Relaxed structures: Bi2RuFeO6

Biaxial strain was applied to Bi2RuFeO6 in the (0001) plane. Positive strain is tensile. The atoms and the rest of the lattice relaxed, so that the only stress is the imposed one.

Bi2RuFeO6 (R3), spin-polarized, relaxed in PBE (VASP):
{"group": "R3", "cell": {"a": 5.665, "c": 13.85}, "sites": [["Bi", "3a", 0, 0, 0.0082], ["Bi", "3a", 0, 0, 0.5031], ["Fe", "3a", 0, 0, 0.2762], ["O", "9b", 0.017, 0.5888, 0.5456], ["O", "9b", 0.0186, 0.4238, 0.0489], ["Ru", "3a", 0, 0, 0.7871]]}

Bi2RuFeO6 (R3), -1.5% biaxial strain in the (0001) plane, spin-polarized, relaxed in PBE (VASP):
{"group": "R3", "cell": {"a": 5.58, "c": 14.177}, "sites": [["Bi", "3a", 0, 0, 0.4987], ["Bi", "3a", 0, 0, 0.9932], ["Fe", "3a", 0, 0, 0.7222], ["O", "9b", 0.0916, 0.3507, 0.2848], ["O", "9b", 0.0959, 0.746, 0.7872], ["Ru", "3a", 0, 0, 0.2119]]}

Bi2RuFeO6 (R3), -3% biaxial strain in the (0001) plane, spin-polarized, relaxed in PBE (VASP):
{"group": "R3", "cell": {"a": 5.495, "c": 14.522}, "sites": [["Bi", "3a", 0, 0, 0.0053], ["Bi", "3a", 0, 0, 0.4992], ["Fe", "3a", 0, 0, 0.2791], ["O", "9b", 0.0153, 0.4257, 0.0483], ["O", "9b", 0.0156, 0.5854, 0.5467], ["Ru", "3a", 0, 0, 0.7894]]}

Bi2RuFeO6 (R3), -4.5% biaxial strain in the (0001) plane, spin-polarized, relaxed in PBE (VASP):
{"group": "R3", "cell": {"a": 5.41, "c": 14.859}, "sites": [["Bi", "3a", 0, 0, 0.5023], ["Bi", "3a", 0, 0, 0.9961], ["Fe", "3a", 0, 0, 0.7193], ["O", "9b", 0.0932, 0.3463, 0.2855], ["O", "9b", 0.0975, 0.7495, 0.7861], ["Ru", "3a", 0, 0, 0.2095]]}

Bi2RuFeO6 (R3), -4.5% biaxial strain in the (0001) plane, other dimensions held, spin-polarized, relaxed in PBE (VASP):
{"group": "R3", "cell": {"a": 5.41, "c": 13.851}, "sites": [["Bi", "3a", 0, 0, 0.4911], ["Bi", "3a", 0, 0, 0.988], ["Fe", "3a", 0, 0, 0.7193], ["O", "9b", 0.0965, 0.7492, 0.7888], ["O", "9b", 0.0966, 0.3533, 0.2877], ["Ru", "3a", 0, 0, 0.2142]]}
